Trigonal BaFeSeO6 from first principles

BaFeSeO6 was derived from BaFeTeO6 (P312) by replacing Te by Se.

The geometry is from r2SCAN (VASP, 520 eV cutoff) under symmetry constraints. Values from the hybrid HSE06 (VASP) and PBEsol (VASP) follow a separate relaxation.

Computing times, on virtual CPUs of a shared Intel Xeon server
Method | k-points | One run
r2SCAN (VASP) | 6×6×5 | 6.1 min on 1 CPU
PBEsol (VASP) | 6×6×5 | 2.7 min on 1 CPU
rSCAN (VASP) | 6×6×5 | 6.9 min on 1 CPU
r2SCAN+SOC (VASP) | 6×6×5 | 5 min on 12 CPUs
mBEEF (VASP) | 6×6×5 | 3.9 min on 2 CPUs
M08-SO (VASP) | 3×3×3 | 6.2 min on 8 CPUs
HSE06 (VASP) | 3×3×3 | 6.1 min on 16 CPUs
One run is the wall time to compute the 9-atom cell from scratch, at fixed geometry with those k-points, plus any analysis of its bands, orbitals and charges, which differs between methods. Semilocal runs correct the energies, forces and stresses of HSE06 (VASP) for a coarse k-mesh, and a single run's time leaves them out.

The HSE06 k-mesh is coarse, which can put its gap about 0.05 eV off. Bulk BaFeSeO6 was computed with parallel spins. At its relaxed geometry under PBEsol, one antiparallel start ends about 20 meV per magnetic atom higher, and no other order was tried.

The crystal is trigonal (P312). Its primitive cell in extended XYZ format, in Å:
9
Lattice="4.9228 0 0 -2.4614 4.2632 0 0 0 5.7878" pbc="T T T"
O 3.924 1.647 3.938
O 1.534 2.575 3.938
O 1.926 0.041 3.938
O 2.997 0.041 1.85
O 0.998 1.647 1.85
O 3.389 2.575 1.85
Fe 0 2.842 2.894
Se 2.461 1.421 2.894
Ba 0 0 0

Band gap (eV): r2SCAN gives 0.93, HSE06 gives 3.04, PBEsol gives 0.20
Formation energy (eV/atom): r2SCAN gives −1.627, HSE06 gives −1.469, PBEsol gives −1.577
Spin moment per atom (μB): r2SCAN gives 0.22, HSE06 gives 0.22, PBEsol gives 0.22
Volume per atom (Å³): r2SCAN gives 13.50, HSE06 gives 13.37, PBEsol gives 13.37
Bulk modulus (GPa): r2SCAN gives 115, PBEsol gives 110

In r2SCAN the valence edge is mainly Fe d and O p; the conduction edge is mainly Fe d. M08-SO typically makes a semiconductor's gap 1.7 eV too wide. The hybrid M08-SO in the program VASP disagrees on the band gap, giving 6.04 eV. PBEsol+DMFT in the program w2dynamics has no result, as its Monte Carlo chains stayed in different states.

At 0 K, PBEsol finds no imaginary vibration at the zone centre.